Relaxed structures: Nb3Sb

In Nb3Sb, one Sb atom in 8 was replaced by Ge or As. All runs used one cell of 32 atoms, in which the atoms and the lattice relaxed.

Ge substituting for Sb in Nb3Sb (Pm-3n), 1 in 8, relaxed in r2SCAN:
{"group": "Im-3", "cell": {"a": 10.531}, "sites": [["Ge", "2a", 0, 0, 0], ["Nb", "24g", 0, 0.1238, 0.2457], ["Nb", "24g", 0, 0.3745, 0.2504], ["Sb", "6b", 0, 0, 0.5], ["Sb", "8c", 0.25, 0.25, 0.25]]}

Ge substituting for Sb in Nb3Sb (Pm-3n), 1 in 8, relaxed in PBEsol:
{"group": "Im-3", "cell": {"a": 10.443}, "sites": [["Ge", "2a", 0, 0, 0], ["Nb", "24g", 0, 0.1239, 0.2459], ["Nb", "24g", 0, 0.3746, 0.2501], ["Sb", "6b", 0, 0, 0.5], ["Sb", "8c", 0.25, 0.25, 0.25]]}

As substituting for Sb in Nb3Sb (Pm-3n), 1 in 8, relaxed in r2SCAN:
{"group": "Im-3", "cell": {"a": 10.526}, "sites": [["As", "2a", 0, 0, 0], ["Nb", "24g", 0, 0.2458, 0.124], ["Nb", "24g", 0, 0.2506, 0.3748], ["Sb", "6b", 0, 0, 0.5], ["Sb", "8c", 0.25, 0.25, 0.25]]}

As substituting for Sb in Nb3Sb (Pm-3n), 1 in 8, relaxed in PBEsol:
{"group": "Im-3", "cell": {"a": 10.438}, "sites": [["As", "2a", 0, 0, 0], ["Nb", "24g", 0, 0.2457, 0.124], ["Nb", "24g", 0, 0.2502, 0.3748], ["Sb", "6b", 0, 0, 0.5], ["Sb", "8c", 0.25, 0.25, 0.25]]}
